Relaxed structures: Sc8Bi3AsTe4

In Sc8Bi3AsTe4, one Te atom in 8 (site 1 of 2) was replaced by S or Cl. All runs used one cell of 32 atoms, in which the atoms and the lattice relaxed.

S substituting for Te (site 1 of 2) in Sc8Bi3AsTe4 (R-3m), 1 in 8, relaxed in r2SCAN:
{"group": "R-3m", "cell": {"a": 8.288, "c": 40.504}, "sites": [["As", "6c", 0, 0, 0.2534], ["Bi", "18h", 0.0012, 0.5006, 0.25], ["S", "3a", 0, 0, 0], ["Sc", "6c", 0, 0, 0.1245], ["Sc", "6c", 0, 0, 0.3749], ["Sc", "18h", 0.0016, 0.5008, 0.625], ["Sc", "18h", 0.0286, 0.5143, 0.8789], ["Te", "3b", 0, 0, 0.5], ["Te", "9d", 0, 0.5, 0.5], ["Te", "9e", 0, 0.5, 0]]}

S substituting for Te (site 1 of 2) in Sc8Bi3AsTe4 (R-3m), 1 in 8, relaxed in PBEsol:
{"group": "R-3m", "cell": {"a": 8.187, "c": 39.911}, "sites": [["As", "6c", 0, 0, 0.2544], ["Bi", "18h", 0.0021, 0.5011, 0.2499], ["S", "3a", 0, 0, 0], ["Sc", "6c", 0, 0, 0.1251], ["Sc", "6c", 0, 0, 0.3743], ["Sc", "18h", 0.0067, 0.5033, 0.626], ["Sc", "18h", 0.0316, 0.5158, 0.8788], ["Te", "3b", 0, 0, 0.5], ["Te", "9d", 0, 0.5, 0.5], ["Te", "9e", 0, 0.5, 0]]}

Cl substituting for Te (site 1 of 2) in Sc8Bi3AsTe4 (R-3m), 1 in 8, relaxed in r2SCAN:
32
Lattice="4.1614 -7.2079 0.0001 4.191 7.225 0.0138 0.0325 4.8238 13.5973" pbc="T T T"
Te 6.205 -3.665 0.018
Te 4.078 0.017 0.018
Te 6.251 3.622 0.02
Sc 4.195 2.435 1.748
Sc 6.058 -1.295 1.791
Sc 4.135 -4.422 1.966
Sc 2.389 -1.397 1.966
Bi 2.057 1.2 3.34
Bi 6.294 1.206 3.379
Bi 4.18 4.866 3.379
As 4.255 -2.336 3.567
Sc 4.171 -0.06 5.01
Sc 2.023 3.661 5.01
Sc 6.408 3.712 4.98
Sc 4.211 7.249 5.084
Te 2.095 -1.185 6.815
Te 6.269 -1.173 6.805
Te 4.211 2.444 6.823
Te 8.363 2.443 6.829
Sc 4.188 -2.375 8.56
Sc 6.406 1.135 8.648
Sc 2.016 1.177 8.615
Sc 4.175 5 8.648
As 4.276 7.287 10.139
Bi 6.265 3.63 10.206
Bi 4.176 -0.002 10.266
Bi 2.075 3.637 10.265
Sc 2.413 6.211 11.642
Sc 6.078 6.098 11.798
Sc 4.147 9.442 11.798
Sc 4.194 2.434 11.909
Cl 7.95 4.602 13.505

Cl substituting for Te (site 1 of 2) in Sc8Bi3AsTe4 (R-3m), 1 in 8, relaxed in PBEsol:
32
Lattice="4.1111 -7.121 0 4.1457 7.141 0.0155 0.0368 4.7687 13.3867" pbc="T T T"
Te 4.017 0.032 0.026
Te 2.025 3.483 0.026
Sc 5.984 -1.279 1.728
Sc 4.171 2.421 1.713
Sc 4.073 -4.366 1.923
Sc 2.355 -1.392 1.923
Bi 2.032 1.186 3.273
Bi 6.228 1.176 3.336
Bi 4.121 4.825 3.336
As 4.216 -2.301 3.518
Sc 6.333 3.669 4.906
Sc 4.109 -0.043 4.957
Sc 2.006 3.598 4.957
Sc 4.185 7.177 5.053
Te 6.194 -1.159 6.682
Te 4.179 2.425 6.726
Te 8.257 2.431 6.731
Te 6.223 5.954 6.73
Sc 4.16 -2.333 8.417
Sc 1.997 1.165 8.437
Sc 6.34 1.106 8.499
Sc 4.117 4.957 8.499
Bi 6.193 3.588 10.028
As 4.247 7.212 9.989
Bi 4.119 0.014 10.11
Bi 2.061 3.579 10.11
Sc 2.385 6.137 11.458
Sc 6.019 6.007 11.639
Sc 4.09 9.349 11.639
Sc 4.168 2.419 11.764
Cl 7.853 4.546 13.286
Te 6.218 8.349 13.392
